Relaxed structures: UOsGa5

In UOsGa5, every Os atom was replaced by Fe, Ru or Ir. Each began in the structure of UOsGa5, and the atoms and the lattice relaxed within its symmetry.

UFeGa5 (P4/mmm), spin-polarized, relaxed in PBEsol:
{"group": "P4/mmm", "cell": {"a": 4.2, "c": 6.607}, "sites": [["Fe", "1b", 0, 0, 0.5], ["Ga", "1c", 0.5, 0.5, 0], ["Ga", "4i", 0, 0.5, 0.3086], ["U", "1a", 0, 0, 0]]}

URuGa5 (P4/mmm), spin-polarized, relaxed in PBEsol:
{"group": "P4/mmm", "cell": {"a": 4.287, "c": 6.678}, "sites": [["Ga", "1c", 0.5, 0.5, 0], ["Ga", "4i", 0, 0.5, 0.301], ["Ru", "1b", 0, 0, 0.5], ["U", "1a", 0, 0, 0]]}

URuGa5 (P4/mmm), spin-polarized, relaxed in r2SCAN:
{"group": "P4/mmm", "cell": {"a": 4.329, "c": 6.761}, "sites": [["Ga", "1c", 0.5, 0.5, 0], ["Ga", "4i", 0, 0.5, 0.3049], ["Ru", "1b", 0, 0, 0.5], ["U", "1a", 0, 0, 0]]}

UIrGa5 (P4/mmm), spin-polarized, relaxed in PBEsol:
{"group": "P4/mmm", "cell": {"a": 4.292, "c": 6.675}, "sites": [["Ga", "1c", 0.5, 0.5, 0], ["Ga", "4i", 0, 0.5, 0.2974], ["Ir", "1b", 0, 0, 0.5], ["U", "1a", 0, 0, 0]]}

UIrGa5 (P4/mmm), spin-polarized, relaxed in r2SCAN:
{"group": "P4/mmm", "cell": {"a": 4.324, "c": 6.766}, "sites": [["Ga", "1c", 0.5, 0.5, 0], ["Ga", "4i", 0, 0.5, 0.3015], ["Ir", "1b", 0, 0, 0.5], ["U", "1a", 0, 0, 0]]}
